Computed properties of Ta2PtAl3 (P3m1)

This crystal was modelled from Ti2AgAl3 (P3m1; itself made from Al by substitution) by replacing Ag by Pt, then replacing Ti by Ta.

Structure relaxed by r2SCAN in our DFT code. Also run on that structure: RPA@r2SCAN (VASP). Relaxed separately: the hybrid HSE06 (our DFT code).

Computing times, on virtual CPUs of a shared Intel Xeon server
Method | k-points | One run
r2SCAN (our DFT code) | 14×14×3 | 1.7 min on 1 CPU
r2SCAN-L (VASP) | 14×14×3 | not given
r2SCAN+SOC (our DFT code) | 14×14×3 | 2.8 min on 1 CPU
HSE06 (our DFT code) | 11×11×3 | 2.9 min on 4 CPUs
RPA@r2SCAN (VASP) | n/a | not given
One run is the wall time to compute the 6-atom cell from scratch, at fixed geometry with those k-points, plus any analysis of its bands, orbitals and charges, which differs between methods. The RPA's time for a cell covers about twenty starts of its program, on the primitive cell and several k-meshes, which count as one run.

A machine-learned potential finds that this structure, once disturbed, distorts and gains at least 110 meV per atom. The RPA's numerical error is about 5 meV per atom in a crystal with a clear gap and 15 in one without, or at times three times that, so it doesn't resolve smaller differences. HSE06 tends to make a metal's bands too wide and its moments too large, so a GGA is often nearer to measurement. The density of states is a broadened average over interpolated bands, and can be 20% or more from the value at the Fermi level itself.

data_Ta2PtAl3
_symmetry_space_group_name_H-M 'P3m1'
_symmetry_Int_Tables_number 156
_cell_length_a 2.903
_cell_length_b 2.903
_cell_length_c 13.507
_cell_angle_alpha 90
_cell_angle_beta 90
_cell_angle_gamma 120
loop_
_atom_site_label
_atom_site_fract_x
_atom_site_fract_y
_atom_site_fract_z
Al1 0 0 0.987
Al2 0 0 0.5197
Al3 0.6667 0.3333 0.8187
Ta1 0.3333 0.6667 0.1569
Ta2 0.6667 0.3333 0.3463
Pt1 0.3333 0.6667 0.6714

At 0 K, r2SCAN finds it unstable, with imaginary vibration at the zone centre (down to 49i cm⁻¹).

Formation energy (eV/atom): r2SCAN gives −0.264, HSE06 gives −0.317, RPA@r2SCAN gives −0.256
Volume per atom (Å³): r2SCAN gives 16.43, HSE06 gives 16.52
Density of states at E_F (states/eV per atom): r2SCAN gives 0.69, HSE06 gives 0.56
Highest phonon at Γ (cm⁻¹): r2SCAN gives 359, HSE06 gives 356

It has no band gap in r2SCAN. It has none in HSE06 either.